Relaxed structures: InAl3As4

The amount of Sn in InAl3As4 was varied, by putting it in place of one As atom (site 4 of 4) in cells of 32 and 8 atoms. In each cell the atoms and the lattice relaxed.

Sn substituting for As (site 4 of 4) in InAl3As4 (R3m), 6.25% Sn, spin-polarized, relaxed in PBE (VASP):
{"group": "R3m", "cell": {"a": 8.258, "c": 41.122}, "sites": [["Al", "3a", 0, 0, 0.0078], ["Al", "3a", 0, 0, 0.4963], ["Al", "3a", 0, 0, 0.7501], ["Al", "9b", 0.1673, 0.3345, 0.3359], ["Al", "9b", 0.1675, 0.335, 0.8304], ["Al", "9b", 0.1679, 0.3359, 0.0838], ["As", "3a", 0, 0, 0.1842], ["As", "3a", 0, 0, 0.4366], ["As", "3a", 0, 0, 0.6892], ["As", "9b", 0.0023, 0.5011, 0.1821], ["As", "9b", 0.167, 0.334, 0.7697], ["As", "9b", 0.1681, 0.3363, 0.275], ["As", "9b", 0.1691, 0.3382, 0.0234], ["In", "3a", 0, 0, 0.25], ["In", "9b", 0.0045, 0.5023, 0.2467], ["Sn", "3a", 0, 0, 0.9446]]}

Sn substituting for As (site 4 of 4) in InAl3As4 (R3m), 25% Sn, spin-polarized, relaxed in PBE (VASP):
8
Lattice="2.0535 -3.5568 0 -2.0535 -3.5568 0 0 2.3712 -14.3142" pbc="T T T"
Al 0 -4.742 -13.982
As 0 0 -13.167
Al 0 0 -10.679
As 0 -2.371 -9.873
Al 0 -2.371 -7.386
As 0 -4.742 -6.588
In 0 -4.742 -3.933
Sn 0 0 -2.384
